Relaxed structures: InGa2AlO6

In InGa2AlO6, one In atom in 4 was replaced by Cd, Sn or Pb. All runs used one cell of 40 atoms, in which the atoms and the lattice relaxed.

Cd substituting for In in InGa2AlO6 (R3), 1 in 4, spin-polarized, relaxed in PBEsol (VASP):
{"group": "R3", "cell": {"a": 10.188, "c": 13.489}, "sites": [["Al", "3a", 0, 0, 0.8529], ["Al", "9b", 0.0007, 0.5011, 0.8525], ["Cd", "3a", 0, 0, 0.1314], ["Ga", "3a", 0, 0, 0.3482], ["Ga", "3a", 0, 0, 0.6422], ["Ga", "9b", 0.0008, 0.5005, 0.3523], ["Ga", "9b", 0.0015, 0.5003, 0.6421], ["In", "9b", 0.001, 0.4999, 0.1353], ["O", "9b", 0.002, 0.3226, 0.5864], ["O", "9b", 0.0033, 0.8237, 0.5873], ["O", "9b", 0.0104, 0.8432, 0.2562], ["O", "9b", 0.0142, 0.7002, 0.0865], ["O", "9b", 0.0172, 0.2084, 0.0843], ["O", "9b", 0.0178, 0.1506, 0.7523], ["O", "9b", 0.1698, 0.1561, 0.9208], ["O", "9b", 0.1802, 0.0342, 0.4191]]}

Sn substituting for In in InGa2AlO6 (R3), 1 in 4, relaxed in PBEsol (VASP):
{"group": "R3", "cell": {"a": 10.214, "c": 13.505}, "sites": [["Al", "3a", 0, 0, 0.8529], ["Al", "9b", 0.1676, 0.3359, 0.1862], ["Ga", "3a", 0, 0, 0.356], ["Ga", "3a", 0, 0, 0.6428], ["Ga", "9b", 0.0002, 0.4998, 0.6416], ["Ga", "9b", 0.0007, 0.5014, 0.3515], ["In", "9b", 0.1673, 0.8324, 0.4678], ["O", "9b", 0.0028, 0.8234, 0.587], ["O", "9b", 0.0033, 0.3235, 0.5874], ["O", "9b", 0.0106, 0.8481, 0.2526], ["O", "9b", 0.0141, 0.1996, 0.0866], ["O", "9b", 0.0168, 0.7017, 0.085], ["O", "9b", 0.02, 0.1515, 0.7522], ["O", "9b", 0.1697, 0.157, 0.9204], ["O", "9b", 0.1828, 0.0339, 0.4187], ["Sn", "3a", 0, 0, 0.1376]]}

Pb substituting for In in InGa2AlO6 (R3), 1 in 4, spin-polarized, relaxed in PBEsol (VASP):
{"group": "R3", "cell": {"a": 10.237, "c": 13.487}, "sites": [["Al", "3a", 0, 0, 0.8533], ["Al", "9b", 0.1677, 0.8313, 0.1867], ["Ga", "3a", 0, 0, 0.3496], ["Ga", "3a", 0, 0, 0.6432], ["Ga", "9b", 0.0042, 0.5032, 0.3515], ["Ga", "9b", 0.1667, 0.3356, 0.9752], ["In", "9b", 0.0011, 0.4996, 0.1345], ["O", "9b", 0.0028, 0.3214, 0.5868], ["O", "9b", 0.004, 0.8247, 0.5879], ["O", "9b", 0.0118, 0.8447, 0.2552], ["O", "9b", 0.0148, 0.7007, 0.0867], ["O", "9b", 0.0159, 0.2159, 0.0849], ["O", "9b", 0.017, 0.1494, 0.753], ["O", "9b", 0.1688, 0.1566, 0.9224], ["O", "9b", 0.1786, 0.0336, 0.4192], ["Pb", "3a", 0, 0, 0.1218]]}
